Relaxed structures: CoPt

A uniaxial stress strained CoPt along [110]. Positive strain is tensile. The atoms and the rest of the lattice relaxed, so that the only stress is the imposed one.

CoPt (P4/mmm), spin-polarized, relaxed in BEEF-vdW (VASP):
{"group": "P4/mmm", "cell": {"a": 2.706, "c": 3.745}, "sites": [["Co", "1a", 0, 0, 0], ["Pt", "1d", 0.5, 0.5, 0.5]]}

CoPt (P4/mmm), spin-polarized, relaxed in LAK (VASP):
{"group": "P4/mmm", "cell": {"a": 2.716, "c": 3.804}, "sites": [["Co", "1a", 0, 0, 0], ["Pt", "1d", 0.5, 0.5, 0.5]]}

CoPt (P4/mmm), -2.4% uniaxial strain along [110], spin-polarized, relaxed in r2SCAN (our DFT code):
{"group": "Cmmm", "cell": {"a": 3.691, "b": 3.899, "c": 3.733}, "sites": [["Co", "2a", 0, 0, 0], ["Pt", "2c", 0, 0.5, 0.5]]}

CoPt (P4/mmm), -2.4% uniaxial strain along [110], spin-polarized, relaxed in PBEsol (our DFT code):
{"group": "Cmmm", "cell": {"a": 3.668, "b": 3.798, "c": 3.696}, "sites": [["Co", "2a", 0, 0, 0], ["Pt", "2c", 0, 0.5, 0.5]]}

CoPt (P4/mmm), -2.4% uniaxial strain along [110], spin-polarized, relaxed in BEEF-vdW (VASP):
{"group": "Cmmm", "cell": {"a": 3.735, "b": 3.87, "c": 3.772}, "sites": [["Co", "2a", 0, 0, 0], ["Pt", "2c", 0, 0.5, 0.5]]}

CoPt (P4/mmm), -1.2% uniaxial strain along [110], spin-polarized, relaxed in r2SCAN (our DFT code):
{"group": "Cmmm", "cell": {"a": 3.736, "b": 3.812, "c": 3.741}, "sites": [["Co", "2a", 0, 0, 0], ["Pt", "2c", 0, 0.5, 0.5]]}

CoPt (P4/mmm), -1.2% uniaxial strain along [110], spin-polarized, relaxed in LAK (VASP):
{"group": "Cmmm", "cell": {"a": 3.794, "b": 3.903, "c": 3.796}, "sites": [["Co", "2a", 0, 0, 0], ["Pt", "2c", 0, 0.5, 0.5]]}

CoPt (P4/mmm), +1.2% uniaxial strain along [110], spin-polarized, relaxed in r2SCAN (our DFT code):
{"group": "Cmmm", "cell": {"a": 3.753, "b": 3.827, "c": 3.725}, "sites": [["Co", "2a", 0, 0, 0], ["Pt", "2c", 0, 0.5, 0.5]]}

CoPt (P4/mmm), +1.2% uniaxial strain along [110], spin-polarized, relaxed in LAK (VASP):
{"group": "Cmmm", "cell": {"a": 3.796, "b": 3.886, "c": 3.803}, "sites": [["Co", "2a", 0, 0, 0], ["Pt", "2c", 0, 0.5, 0.5]]}

CoPt (P4/mmm), +2.4% uniaxial strain along [110], spin-polarized, relaxed in r2SCAN (our DFT code):
{"group": "Cmmm", "cell": {"a": 3.71, "b": 3.872, "c": 3.733}, "sites": [["Co", "2a", 0, 0, 0], ["Pt", "2c", 0, 0.5, 0.5]]}

CoPt (P4/mmm), +2.4% uniaxial strain along [110], spin-polarized, relaxed in PBEsol (our DFT code):
{"group": "Cmmm", "cell": {"a": 3.722, "b": 3.849, "c": 3.642}, "sites": [["Co", "2a", 0, 0, 0], ["Pt", "2c", 0, 0.5, 0.5]]}

CoPt (P4/mmm), +2.4% uniaxial strain along [110], spin-polarized, relaxed in BEEF-vdW (VASP):
{"group": "Cmmm", "cell": {"a": 3.788, "b": 3.918, "c": 3.72}, "sites": [["Co", "2a", 0, 0, 0], ["Pt", "2c", 0, 0.5, 0.5]]}

CoPt (P4/mmm), +2.4% uniaxial strain along [110], spin-polarized, relaxed in LAK (VASP):
{"group": "Cmmm", "cell": {"a": 3.766, "b": 3.932, "c": 3.795}, "sites": [["Co", "2a", 0, 0, 0], ["Pt", "2c", 0, 0.5, 0.5]]}

CoPt (P4/mmm), +2.4% uniaxial strain along [110], other dimensions held, spin-polarized, relaxed in r2SCAN (our DFT code):
{"group": "Cmmm", "cell": {"a": 3.782, "b": 3.872, "c": 3.731}, "sites": [["Co", "2a", 0, 0, 0], ["Pt", "2c", 0, 0.5, 0.5]]}

CoPt (P4/mmm), +2.4% uniaxial strain along [110], other dimensions held, spin-polarized, relaxed in PBEsol (our DFT code):
{"group": "Cmmm", "cell": {"a": 3.759, "b": 3.849, "c": 3.666}, "sites": [["Co", "2a", 0, 0, 0], ["Pt", "2c", 0, 0.5, 0.5]]}

CoPt (P4/mmm), +2.4% uniaxial strain along [110], other dimensions held, spin-polarized, relaxed in BEEF-vdW (VASP):
{"group": "Cmmm", "cell": {"a": 3.826, "b": 3.918, "c": 3.744}, "sites": [["Co", "2a", 0, 0, 0], ["Pt", "2c", 0, 0.5, 0.5]]}

CoPt (P4/mmm), +2.4% uniaxial strain along [110], other dimensions held, spin-polarized, relaxed in LAK (VASP):
{"group": "Cmmm", "cell": {"a": 3.84, "b": 3.932, "c": 3.803}, "sites": [["Co", "2a", 0, 0, 0], ["Pt", "2c", 0, 0.5, 0.5]]}
